Relaxed structures: Pd4CuSn

One point defect at a time was put into Pd4CuSn: Cu vacancy; Pd vacancy (next to 2 Cu, 7 Pd and 3 Sn). The perfect cell has 36 atoms. Its lattice was held, and the atoms relaxed.

A neutral Cu vacancy in Pd4CuSn (C2/m), 36-atom cell, relaxed in r2SCAN:
{"group": "C2/m", "cell": {"a": 14.762, "b": 8.75, "c": 9.248, "beta": 113.59}, "sites": [["Cu", "2c", 0, 0, 0.5], ["Cu", "4i", 0.1671, 0.5, 0.6679], ["Cu", "4i", 0.1674, 0.5, 0.1671], ["Pd", "4g", 0, 0.338, 0], ["Pd", "4h", 0, 0.3381, 0.5], ["Pd", "8j", 0.0002, 0.1604, 0.2499], ["Pd", "8j", 0.1663, 0.1613, 0.6682], ["Pd", "8j", 0.1671, 0.1635, 0.1683], ["Pd", "8j", 0.1672, 0.3409, 0.4179], ["Pd", "8j", 0.1672, 0.3407, 0.9184], ["Sn", "4i", 0.0001, 0.5, 0.75], ["Sn", "4i", 0.1623, 0, 0.9199], ["Sn", "4i", 0.1654, 0, 0.4156]]}

A neutral Cu vacancy in Pd4CuSn (C2/m), 36-atom cell, relaxed in PBEsol:
{"group": "C2/m", "cell": {"a": 14.602, "b": 8.585, "c": 9.263, "beta": 112.66}, "sites": [["Cu", "2c", 0, 0, 0.5], ["Cu", "4i", 0.167, 0.5, 0.6679], ["Cu", "4i", 0.1676, 0.5, 0.1671], ["Pd", "4g", 0, 0.3365, 0], ["Pd", "4h", 0, 0.3366, 0.5], ["Pd", "8j", 0.0003, 0.1615, 0.2499], ["Pd", "8j", 0.1662, 0.1628, 0.6682], ["Pd", "8j", 0.1671, 0.1652, 0.1683], ["Pd", "8j", 0.1672, 0.3399, 0.4179], ["Pd", "8j", 0.1672, 0.3397, 0.9184], ["Sn", "4i", 0, 0.5, 0.75], ["Sn", "4i", 0.1618, 0, 0.9202], ["Sn", "4i", 0.1655, 0, 0.4158]]}

A neutral Pd vacancy (next to 2 Cu, 7 Pd and 3 Sn) in Pd4CuSn (C2/m), 36-atom cell, relaxed in r2SCAN:
35
Lattice="5.8588 4.3752 4.4896 -5.8588 4.3752 -4.4896 -2.217 0 8.9779" pbc="T T T"
Sn -4.091 4.365 -2.245
Pd -4.599 2.904 -0.047
Pd -0.009 2.956 0.024
Cu -2.318 4.375 0.002
Pd -4.634 5.774 0.007
Pd -2.823 3 2.226
Pd 1.768 3.064 2.245
Sn -5.199 4.317 2.244
Pd -0.496 7.301 2.221
Pd -0.53 1.374 2.264
Sn -0.486 4.472 2.255
Pd -2.885 5.782 2.262
Pd -1.071 2.982 4.463
Pd 3.545 2.956 4.465
Cu -3.443 4.342 4.49
Cu 1.224 4.398 4.486
Cu 5.854 4.375 4.488
Pd -5.764 5.774 4.481
Pd -1.125 5.826 4.516
Pd 3.547 5.773 4.518
Cu -1.096 8.717 4.487
Pd -1.654 1.407 6.715
Pd 0.66 2.987 6.734
Sn -1.682 4.345 6.726
Sn 3.002 4.345 6.742
Pd -4.009 5.749 6.714
Pd 0.66 5.788 6.734
Pd -4.043 2.926 6.756
Pd -1.716 7.375 6.751
Pd -2.228 5.773 8.949
Pd 2.39 2.982 9.005
Cu 0.096 4.398 8.982
Pd 2.445 5.826 8.951
Pd 0.059 7.279 9.025
Sn 1.805 4.472 11.212

A neutral Pd vacancy (next to 2 Cu, 7 Pd and 3 Sn) in Pd4CuSn (C2/m), 36-atom cell, relaxed in PBEsol:
35
Lattice="5.8192 4.2924 4.4093 -5.8192 4.2924 -4.4093 -2.318 0 8.9686" pbc="T T T"
Sn -4.073 4.273 -2.192
Pd -0.008 2.888 0.017
Cu -2.32 4.289 0.029
Pd -4.638 5.678 0.052
Pd 1.747 2.999 2.217
Pd -0.526 7.164 2.222
Pd -0.552 1.363 2.256
Pd -2.858 2.931 2.252
Sn -5.232 4.247 2.292
Sn -0.51 4.377 2.254
Pd -2.907 5.68 2.281
Pd 3.501 2.888 4.417
Cu 5.813 4.289 4.406
Pd 1.211 7.129 4.416
Pd -3.474 1.434 4.487
Pd -1.127 2.909 4.464
Cu -3.497 4.271 4.511
Cu 1.176 4.306 4.461
Pd -5.825 5.678 4.533
Pd -1.17 5.727 4.507
Pd 3.506 5.677 4.456
Cu -1.147 8.563 4.483
Pd -1.738 1.387 6.712
Pd 0.588 2.916 6.701
Sn -1.756 4.272 6.718
Sn 2.931 4.272 6.684
Pd -4.092 5.655 6.738
Pd 0.588 5.686 6.701
Pd -1.786 7.224 6.742
Pd -4.118 2.871 6.772
Pd 2.302 2.909 8.939
Cu -0.001 4.306 8.941
Pd -2.331 5.677 8.946
Pd -0.036 7.129 8.987
Sn 1.685 4.377 11.149
